Computed properties of SrCa3Cd2O6 (C2)

SrCa3Cd2O6 was built from SrCa5O6 (C2/m) by replacing 40% of the Ca by Cd in an ordered pattern.

How was it computed?
We optimised the atoms and lattice with plane-wave HSE06 in our DFT code, keeping the symmetry. For comparison we relaxed it with r2SCAN (our DFT code) and the machine-learned potential MACE-MPA-0+D3(BJ).

Computing times, on virtual CPUs of a shared AMD EPYC server
Method | k-points | One run
HSE06 (our DFT code) | 3×3×3 | 93 s on 1 CPU
r2SCAN (our DFT code) | 6×6×5 | 2.4 min on 1 CPU
M05 (VASP) | 3×3×3 | not given
MACE-MPA-0+D3(BJ) | n/a | under 1 s on 1 CPU
One run is the wall time to compute the 12-atom cell from scratch, at fixed geometry with those k-points, plus any analysis of its bands, orbitals and charges, which differs between methods. Semilocal runs correct the energies, forces and stresses of HSE06 (our DFT code) for a coarse k-mesh, and a single run's time leaves them out.

The HSE06 k-mesh is coarse, which can put its gap about 0.05 eV off.

Where are the atoms?
Monoclinic, C2 (No. 5), with a = 5.865 Å, b = 10.286 Å, c = 5.895 Å, β = 108.8°
O 4c (0.241, 0.4992, 0.261), 4c (0.245, 0.3271, 0.747), 4c (0.253, 0.1731, 0.251)
Cd 2b (0, 0.5018, 1/2), 2a (0, 0.6665, 0)
Ca 2a (0, 0.3355, 0), 2b (0, 0.1687, 1/2), 2b (0, 0.8289, 1/2)
Sr 2a (0, 0.9998, 0)

Sr has 6 O at 2.48 to 2.49 Å; Ca has 6 O at 2.33 to 2.45 Å; Cd has 6 O at 2.30 to 2.46 Å.

What does the calculation predict?
Property | HSE06 | r2SCAN | MACE-MPA-0+D3(BJ)
Band gap (eV) | 3.44 | 2.59 | n/a
Formation energy (eV/atom) | −2.309 | −2.522 | −2.534
Volume per atom (Å³) | 14.03 | 14.03 | 14.06
Bulk modulus (GPa) | n/a | n/a | 109
Harmonic-mean electron mass (m_e) | n/a | 0.336 | n/a
Shear modulus (GPa) | n/a | n/a | 61

In HSE06 the gap is indirect. M05 typically makes a semiconductor's gap 0.8 eV too wide. The hybrid M05 in the program VASP disagrees on the band gap, giving 4.47 eV.

What is known of its stability?
At 0 K, HSE06 finds no imaginary vibration at the zone centre. Its HSE06 energy of mixing from SrCa5O6 and SrCd5O6 in the C2/m structure is −11 meV/atom.